Relaxed structures: AlP

Films of AlP with (110) faces were cut to different thicknesses. Each has the bulk's composition, and bare surfaces. The in-plane lattice was held at the bulk's, and all atoms relaxed.

The (110) surface of AlP (F-43m), 3.9 Å film, relaxed in PBEsol (GPAW):
4
Lattice="5.4762 0 0 0 3.8722 0 0 0 14.9335" pbc="T T F"
P 3.875 0 6.312
Al 2.971 1.936 7.241
Al 0.233 0 7.692
P 1.136 1.936 8.621
